Relaxed structures: Hf3ZrN2

One point defect at a time was put into Hf3ZrN2: N interstitial; Zr interstitial. The perfect cell has 36 atoms. Its lattice was held, and the atoms relaxed.

Hf3ZrN2 (P-3m1), relaxed in r2SCAN:
{"group": "P-3m1", "cell": {"a": 6.477, "c": 5.191}, "sites": [["Hf", "6i", 0.1675, 0.3349, 0.242], ["N", "1a", 0, 0, 0], ["N", "3e", 0, 0.5, 0], ["Zr", "2d", "1/3", "2/3", 0.7424]]}

Hf3ZrN2 (P-3m1), relaxed in PBEsol:
{"group": "P-3m1", "cell": {"a": 6.434, "c": 5.152}, "sites": [["Hf", "6i", 0.1672, 0.3345, 0.759], ["N", "1a", 0, 0, 0], ["N", "3e", 0, 0.5, 0], ["Zr", "2d", "1/3", "2/3", 0.2553]]}

A neutral N interstitial in Hf3ZrN2 (P-3m1), 36-atom cell, relaxed in r2SCAN:
{"group": "R-3", "cell": {"a": 11.219, "c": 15.573}, "sites": [["Hf", "18f", 0, 0.1633, 0.0854], ["Hf", "18f", 0.0001, 0.1683, 0.7508], ["Hf", "18f", 0.0001, 0.8324, 0.5809], ["N", "3a", 0, 0, 0], ["N", "3b", 0, 0, 0.5], ["N", "6c", 0, 0, 0.1749], ["N", "9d", 0, 0.5, 0.5], ["N", "18f", 0.0004, 0.4998, 0.8343], ["Zr", "18f", 0.0001, 0.666, 0.4161]]}

A neutral N interstitial in Hf3ZrN2 (P-3m1), 36-atom cell, relaxed in PBEsol:
{"group": "R-3", "cell": {"a": 11.143, "c": 15.456}, "sites": [["Hf", "18f", 0.0001, 0.1684, 0.7512], ["Hf", "18f", 0.0001, 0.1631, 0.0861], ["Hf", "18f", 0.0002, 0.8328, 0.5804], ["N", "3a", 0, 0, 0], ["N", "3b", 0, 0, 0.5], ["N", "6c", 0, 0, 0.1747], ["N", "9d", 0, 0.5, 0.5], ["N", "18f", 0.0006, 0.5, 0.8341], ["Zr", "18f", 0.0001, 0.3339, 0.5834]]}

A neutral Zr interstitial in Hf3ZrN2 (P-3m1), 36-atom cell, relaxed in r2SCAN:
{"group": "R-3", "cell": {"a": 11.219, "c": 15.573}, "sites": [["Hf", "18f", 0.0016, 0.1887, 0.0959], ["Hf", "18f", 0.0029, 0.8366, 0.2475], ["Hf", "18f", 0.0032, 0.1662, 0.4182], ["N", "3b", 0, 0, 0.5], ["N", "6c", 0, 0, 0.1593], ["N", "9d", 0, 0.5, 0.5], ["N", "18f", 0.0062, 0.5027, 0.1641], ["Zr", "3a", 0, 0, 0], ["Zr", "18f", 0.0013, 0.6634, 0.7423]]}

A neutral Zr interstitial in Hf3ZrN2 (P-3m1), 36-atom cell, relaxed in PBEsol:
{"group": "R-3", "cell": {"a": 11.143, "c": 15.456}, "sites": [["Hf", "18f", 0.0021, 0.1886, 0.0956], ["Hf", "18f", 0.0026, 0.1657, 0.4184], ["Hf", "18f", 0.0026, 0.8367, 0.2468], ["N", "3b", 0, 0, 0.5], ["N", "6c", 0, 0, 0.1586], ["N", "9d", 0, 0.5, 0.5], ["N", "18f", 0.0067, 0.5026, 0.1636], ["Zr", "3a", 0, 0, 0], ["Zr", "18f", 0.0012, 0.6635, 0.7438]]}
